Relaxed structures: Co2Si

Biaxial strain was applied to Co2Si in the (001) plane. Positive strain is tensile. The atoms and the rest of the lattice relaxed, so that the only stress is the imposed one.

Co2Si (Fm-3m), spin-polarized, relaxed in LDA (VASP):
{"group": "Fm-3m", "cell": {"a": 5.172}, "sites": [["Co", "8c", 0.25, 0.25, 0.25], ["Si", "4a", 0, 0, 0]]}

Co2Si (Fm-3m), spin-polarized, relaxed in r2SCAN+rVV10 (our DFT code):
{"group": "Fm-3m", "cell": {"a": 5.213}, "sites": [["Co", "8c", 0.25, 0.25, 0.25], ["Si", "4a", 0, 0, 0]]}

Co2Si (Fm-3m), spin-polarized, relaxed in OFR2 (VASP):
{"group": "Fm-3m", "cell": {"a": 5.208}, "sites": [["Co", "8c", 0.25, 0.25, 0.25], ["Si", "4a", 0, 0, 0]]}

Co2Si (Fm-3m), -2% biaxial strain in the (001) plane, spin-polarized, relaxed in r2SCAN (our DFT code):
{"group": "I4/mmm", "cell": {"a": 3.622, "c": 5.354}, "sites": [["Co", "4d", 0, 0.5, 0.25], ["Si", "2a", 0, 0, 0]]}

Co2Si (Fm-3m), -2% biaxial strain in the (001) plane, spin-polarized, relaxed in PBEsol (our DFT code):
{"group": "I4/mmm", "cell": {"a": 3.611, "c": 5.325}, "sites": [["Co", "4d", 0, 0.5, 0.25], ["Si", "2a", 0, 0, 0]]}

Co2Si (Fm-3m), -2% biaxial strain in the (001) plane, spin-polarized, relaxed in LDA (VASP):
{"group": "I4/mmm", "cell": {"a": 3.584, "c": 5.289}, "sites": [["Co", "4d", 0, 0.5, 0.25], ["Si", "2a", 0, 0, 0]]}

Co2Si (Fm-3m), -2% biaxial strain in the (001) plane, spin-polarized, relaxed in r2SCAN+rVV10 (our DFT code):
{"group": "I4/mmm", "cell": {"a": 3.612, "c": 5.336}, "sites": [["Co", "4d", 0, 0.5, 0.25], ["Si", "2a", 0, 0, 0]]}

Co2Si (Fm-3m), -2% biaxial strain in the (001) plane, spin-polarized, relaxed in OFR2 (VASP):
{"group": "I4/mmm", "cell": {"a": 3.609, "c": 5.321}, "sites": [["Co", "4d", 0, 0.5, 0.25], ["Si", "2a", 0, 0, 0]]}

Co2Si (Fm-3m), -2% biaxial strain in the (001) plane, spin-polarized, relaxed in HSE06 (our DFT code) (doubtful):
{"group": "I4/mmm", "cell": {"a": 3.612, "c": 5.966}, "sites": [["Co", "4d", 0, 0.5, 0.25], ["Si", "2a", 0, 0, 0]]}

Co2Si (Fm-3m), -1% biaxial strain in the (001) plane, spin-polarized, relaxed in r2SCAN (our DFT code):
{"group": "I4/mmm", "cell": {"a": 3.658, "c": 5.283}, "sites": [["Co", "4d", 0, 0.5, 0.25], ["Si", "2a", 0, 0, 0]]}

Co2Si (Fm-3m), -1% biaxial strain in the (001) plane, spin-polarized, relaxed in PBEsol (our DFT code):
{"group": "I4/mmm", "cell": {"a": 3.648, "c": 5.266}, "sites": [["Co", "4d", 0, 0.5, 0.25], ["Si", "2a", 0, 0, 0]]}

Co2Si (Fm-3m), -1% biaxial strain in the (001) plane, spin-polarized, relaxed in LDA (VASP):
{"group": "I4/mmm", "cell": {"a": 3.62, "c": 5.228}, "sites": [["Co", "4d", 0, 0.5, 0.25], ["Si", "2a", 0, 0, 0]]}

Co2Si (Fm-3m), -1% biaxial strain in the (001) plane, spin-polarized, relaxed in r2SCAN+rVV10 (our DFT code):
{"group": "I4/mmm", "cell": {"a": 3.649, "c": 5.269}, "sites": [["Co", "4d", 0, 0.5, 0.25], ["Si", "2a", 0, 0, 0]]}

Co2Si (Fm-3m), -1% biaxial strain in the (001) plane, spin-polarized, relaxed in OFR2 (VASP):
{"group": "I4/mmm", "cell": {"a": 3.646, "c": 5.263}, "sites": [["Co", "4d", 0, 0.5, 0.25], ["Si", "2a", 0, 0, 0]]}

Co2Si (Fm-3m), -1% biaxial strain in the (001) plane, spin-polarized, relaxed in HSE06 (our DFT code) (doubtful):
{"group": "I4/mmm", "cell": {"a": 3.649, "c": 5.899}, "sites": [["Co", "4d", 0, 0.5, 0.25], ["Si", "2a", 0, 0, 0]]}

Co2Si (Fm-3m), +1% biaxial strain in the (001) plane, spin-polarized, relaxed in r2SCAN (our DFT code):
{"group": "I4/mmm", "cell": {"a": 3.732, "c": 5.175}, "sites": [["Co", "4d", 0, 0.5, 0.25], ["Si", "2a", 0, 0, 0]]}

Co2Si (Fm-3m), +1% biaxial strain in the (001) plane, spin-polarized, relaxed in PBEsol (our DFT code):
{"group": "I4/mmm", "cell": {"a": 3.721, "c": 5.159}, "sites": [["Co", "4d", 0, 0.5, 0.25], ["Si", "2a", 0, 0, 0]]}

Co2Si (Fm-3m), +1% biaxial strain in the (001) plane, spin-polarized, relaxed in LDA (VASP):
{"group": "I4/mmm", "cell": {"a": 3.693, "c": 5.118}, "sites": [["Co", "4d", 0, 0.5, 0.25], ["Si", "2a", 0, 0, 0]]}

Co2Si (Fm-3m), +1% biaxial strain in the (001) plane, spin-polarized, relaxed in r2SCAN+rVV10 (our DFT code):
{"group": "I4/mmm", "cell": {"a": 3.723, "c": 5.163}, "sites": [["Co", "4d", 0, 0.5, 0.25], ["Si", "2a", 0, 0, 0]]}

Co2Si (Fm-3m), +1% biaxial strain in the (001) plane, spin-polarized, relaxed in OFR2 (VASP):
{"group": "I4/mmm", "cell": {"a": 3.72, "c": 5.158}, "sites": [["Co", "4d", 0, 0.5, 0.25], ["Si", "2a", 0, 0, 0]]}

Co2Si (Fm-3m), +1% biaxial strain in the (001) plane, spin-polarized, relaxed in HSE06 (our DFT code):
{"group": "I4/mmm", "cell": {"a": 3.722, "c": 5.167}, "sites": [["Co", "4d", 0, 0.5, 0.25], ["Si", "2a", 0, 0, 0]]}

Co2Si (Fm-3m), +2% biaxial strain in the (001) plane, spin-polarized, relaxed in r2SCAN (our DFT code):
{"group": "I4/mmm", "cell": {"a": 3.769, "c": 5.126}, "sites": [["Co", "4d", 0, 0.5, 0.25], ["Si", "2a", 0, 0, 0]]}

Co2Si (Fm-3m), +2% biaxial strain in the (001) plane, spin-polarized, relaxed in PBEsol (our DFT code):
{"group": "I4/mmm", "cell": {"a": 3.758, "c": 5.111}, "sites": [["Co", "4d", 0, 0.5, 0.25], ["Si", "2a", 0, 0, 0]]}

Co2Si (Fm-3m), +2% biaxial strain in the (001) plane, spin-polarized, relaxed in LDA (VASP):
{"group": "I4/mmm", "cell": {"a": 3.73, "c": 5.069}, "sites": [["Co", "4d", 0, 0.5, 0.25], ["Si", "2a", 0, 0, 0]]}

Co2Si (Fm-3m), +2% biaxial strain in the (001) plane, spin-polarized, relaxed in r2SCAN+rVV10 (our DFT code):
{"group": "I4/mmm", "cell": {"a": 3.76, "c": 5.115}, "sites": [["Co", "4d", 0, 0.5, 0.25], ["Si", "2a", 0, 0, 0]]}

Co2Si (Fm-3m), +2% biaxial strain in the (001) plane, spin-polarized, relaxed in OFR2 (VASP):
{"group": "I4/mmm", "cell": {"a": 3.757, "c": 5.111}, "sites": [["Co", "4d", 0, 0.5, 0.25], ["Si", "2a", 0, 0, 0]]}

Co2Si (Fm-3m), +2% biaxial strain in the (001) plane, spin-polarized, relaxed in HSE06 (our DFT code):
{"group": "I4/mmm", "cell": {"a": 3.759, "c": 5.126}, "sites": [["Co", "4d", 0, 0.5, 0.25], ["Si", "2a", 0, 0, 0]]}

Co2Si (Fm-3m), +2% biaxial strain in the (001) plane, other dimensions held, spin-polarized, relaxed in r2SCAN (our DFT code):
{"group": "I4/mmm", "cell": {"a": 3.769, "c": 5.226}, "sites": [["Co", "4d", 0, 0.5, 0.25], ["Si", "2a", 0, 0, 0]]}

Co2Si (Fm-3m), +2% biaxial strain in the (001) plane, other dimensions held, spin-polarized, relaxed in PBEsol (our DFT code):
{"group": "I4/mmm", "cell": {"a": 3.758, "c": 5.211}, "sites": [["Co", "4d", 0, 0.5, 0.25], ["Si", "2a", 0, 0, 0]]}

Co2Si (Fm-3m), +2% biaxial strain in the (001) plane, other dimensions held, spin-polarized, relaxed in LDA (VASP):
{"group": "I4/mmm", "cell": {"a": 3.73, "c": 5.172}, "sites": [["Co", "4d", 0, 0.5, 0.25], ["Si", "2a", 0, 0, 0]]}

Co2Si (Fm-3m), +2% biaxial strain in the (001) plane, other dimensions held, spin-polarized, relaxed in r2SCAN+rVV10 (our DFT code):
{"group": "I4/mmm", "cell": {"a": 3.76, "c": 5.213}, "sites": [["Co", "4d", 0, 0.5, 0.25], ["Si", "2a", 0, 0, 0]]}

Co2Si (Fm-3m), +2% biaxial strain in the (001) plane, other dimensions held, spin-polarized, relaxed in OFR2 (VASP):
{"group": "I4/mmm", "cell": {"a": 3.757, "c": 5.208}, "sites": [["Co", "4d", 0, 0.5, 0.25], ["Si", "2a", 0, 0, 0]]}

Co2Si (Fm-3m), +2% biaxial strain in the (001) plane, other dimensions held, spin-polarized, relaxed in HSE06 (our DFT code):
{"group": "I4/mmm", "cell": {"a": 3.759, "c": 5.212}, "sites": [["Co", "4d", 0, 0.5, 0.25], ["Si", "2a", 0, 0, 0]]}
